Relaxed structures: BaMnO3

Biaxial strain was applied to BaMnO3 in the (0001) plane. Positive strain is tensile. The atoms and the rest of the lattice relaxed, so that the only stress is the imposed one.

BaMnO3 (P63mc), -0.75% biaxial strain in the (0001) plane, spin-polarized, relaxed in PBEsol (VASP):
{"group": "P6_3mc", "cell": {"a": 5.598, "c": 4.864}, "sites": [["Ba", "2b", "1/3", "2/3", 0.2436], ["Mn", "2a", 0, 0, 0.4641], ["O", "6c", 0.1504, 0.3008, 0.7128]]}

BaMnO3 (P63mc), +0.75% biaxial strain in the (0001) plane, spin-polarized, relaxed in PBEsol (VASP):
{"group": "P6_3mc", "cell": {"a": 5.683, "c": 4.862}, "sites": [["Ba", "2b", "1/3", "2/3", 0.2602], ["Mn", "2a", 0, 0, 0.4602], ["O", "6c", 0.1486, 0.2971, 0.7086]]}

BaMnO3 (P63mc), +1.5% biaxial strain in the (0001) plane, spin-polarized, relaxed in PBEsol (VASP):
{"group": "P6_3mc", "cell": {"a": 5.725, "c": 4.862}, "sites": [["Ba", "2b", "1/3", "2/3", 0.2671], ["Mn", "2a", 0, 0, 0.4584], ["O", "6c", 0.1476, 0.2953, 0.7069]]}

BaMnO3 (P63mc), +1.5% biaxial strain in the (0001) plane, other dimensions held, spin-polarized, relaxed in PBEsol (VASP):
{"group": "P6_3mc", "cell": {"a": 5.725, "c": 4.861}, "sites": [["Ba", "2b", "1/3", "2/3", 0.2672], ["Mn", "2a", 0, 0, 0.4584], ["O", "6c", 0.1476, 0.2953, 0.7068]]}
